Crystal record: AgCoO2 (P63mc)

AgCoO2 was derived from LiCoO2 (R-3m) by replacing Li by Ag, then relaxing it anew from a structure of space group P63mc.

We optimised the atoms and lattice with plane-wave PBE in VASP, keeping the symmetry. We then ran LAK (VASP) on the result. For comparison we relaxed it with the machine-learned potential MACE-MPA-0.

Computing times, on virtual CPUs of a shared server
Method | k-points | Work | Runs | Total CPU time
PBE (VASP) | 10×10×3 to 12×12×12 | 3 cells of 4 to 8 atoms, relaxed | 24 | 1.8 h
LAK (VASP) | 10×10×3 to 12×12×12 | 3 cells of 4 to 8 atoms, fixed geometry | 8 | 80 min
MACE-MPA-0 | n/a | 3 cells of 4 to 8 atoms, relaxed, some with phonons and elastic constants | 51 | 0.4 min
This crystal was computed as one of a series. A total includes any relaxation, mostly from another method's geometry, and further runs for band edges, spin states, other properties or references, whose cells and meshes can differ.

The cell's proportions changed by 31% as it relaxed. A machine-learned potential finds that this structure, once disturbed, distorts and gains at least 148 meV per atom. The properties listed below are for a state with no moment on Co.

Property | Method and value
Band gap (eV) | PBE gives 0.00, LAK gives 0.80
Formation energy (eV/atom) | PBE gives −0.672
Volume per atom (Å³) | PBE gives 11.00, MACE-MPA-0 gives 10.98

It has no band gap in PBE. Local-orbital BLYP in the program SIESTA disagrees on the formation energy, giving −0.843 eV/atom.

A sample of this composition has been made, with a cell that fits R-3m (quoted by Muguerra et al., 2008).

At 0 K, MACE-MPA-0 finds it unstable, with imaginary vibration at the zone centre (down to 48i cm⁻¹). In PBE another structure, of space group R-3m, lies 3 meV/atom lower.

Hexagonal, P63mc (No. 186), with a = 2.849 Å, c = 12.517 Å
Ag 2b (2/3, 1/3, 0.2524)
O 2a (0, 0, 0.4240), 2b (1/3, 2/3, 0.0803)
Co 2b (2/3, 1/3, 0.0022)